Relaxed structures: B4N3P

In B4N3P, every P atom was replaced by As or Sb. Each began in the structure of B4N3P, and the atoms and the lattice relaxed within its symmetry.

B4N3As (Cm), relaxed in r2SCAN (VASP):
{"group": "Cm", "cell": {"a": 9.234, "b": 2.777, "c": 4.887, "beta": 100.37}, "sites": [["As", "2a", 0.0635, 0.5, 0.1872], ["B", "2a", 0.2428, 0, 0.7518], ["B", "2a", 0.2769, 0.5, 0.2635], ["B", "2a", 0.4815, 0.5, 0.9459], ["B", "2a", 0.4954, 0, 0.5379], ["N", "2a", 0.0599, 0, 0.6893], ["N", "2a", 0.3077, 0.5, 0.9198], ["N", "2a", 0.3223, 0, 0.4547]]}

B4N3As (Cm), relaxed in PBE (VASP):
{"group": "Cm", "cell": {"a": 9.264, "b": 2.783, "c": 4.907, "beta": 100.31}, "sites": [["As", "2a", 0.0637, 0.5, 0.1877], ["B", "2a", 0.2426, 0, 0.7517], ["B", "2a", 0.2778, 0.5, 0.2635], ["B", "2a", 0.4808, 0.5, 0.9446], ["B", "2a", 0.4954, 0, 0.5391], ["N", "2a", 0.0598, 0, 0.6894], ["N", "2a", 0.3075, 0.5, 0.9195], ["N", "2a", 0.3224, 0, 0.4546]]}

B4N3Sb (Cm), unstable to distortion according to a learned potential, relaxed in r2SCAN (VASP):
{"group": "Cm", "cell": {"a": 9.403, "b": 2.624, "c": 7.588, "beta": 111.29}, "sites": [["B", "2a", 0.2316, 0, 0.7798], ["B", "2a", 0.2897, 0.5, 0.3672], ["B", "2a", 0.4788, 0.5, 0.8656], ["B", "2a", 0.4858, 0, 0.6204], ["N", "2a", 0.0584, 0, 0.71], ["N", "2a", 0.306, 0.5, 0.8014], ["N", "2a", 0.3518, 0, 0.4507], ["Sb", "2a", 0.0479, 0.5, 0.1549]]}

B4N3Sb (Cm), unstable to distortion according to a learned potential, relaxed in PBE (VASP):
{"group": "Cm", "cell": {"a": 9.499, "b": 2.632, "c": 7.699, "beta": 112.19}, "sites": [["B", "2a", 0.2316, 0, 0.7798], ["B", "2a", 0.2913, 0.5, 0.3671], ["B", "2a", 0.4778, 0.5, 0.862], ["B", "2a", 0.4841, 0, 0.6259], ["N", "2a", 0.0588, 0, 0.7126], ["N", "2a", 0.3057, 0.5, 0.7994], ["N", "2a", 0.3524, 0, 0.4508], ["Sb", "2a", 0.0485, 0.5, 0.1523]]}

B4N3As (Cm), held on the lattice of B4N3P, relaxed in r2SCAN (VASP):
{"group": "Cm", "cell": {"a": 9.09, "b": 2.728, "c": 4.779, "beta": 100.28}, "sites": [["As", "2a", 0.064, 0.5, 0.1878], ["B", "2a", 0.2426, 0, 0.7507], ["B", "2a", 0.2778, 0.5, 0.2622], ["B", "2a", 0.4806, 0.5, 0.945], ["B", "2a", 0.4957, 0, 0.5395], ["N", "2a", 0.0605, 0, 0.6887], ["N", "2a", 0.3069, 0.5, 0.9206], ["N", "2a", 0.3219, 0, 0.4553]]}

B4N3As (Cm), held on the lattice of B4N3P, relaxed in PBE (VASP):
{"group": "Cm", "cell": {"a": 9.114, "b": 2.734, "c": 4.794, "beta": 100.21}, "sites": [["As", "2a", 0.0643, 0.5, 0.1886], ["B", "2a", 0.2423, 0, 0.7504], ["B", "2a", 0.2788, 0.5, 0.2621], ["B", "2a", 0.4798, 0.5, 0.9436], ["B", "2a", 0.4956, 0, 0.5409], ["N", "2a", 0.0605, 0, 0.6888], ["N", "2a", 0.3067, 0.5, 0.9203], ["N", "2a", 0.3219, 0, 0.4552]]}
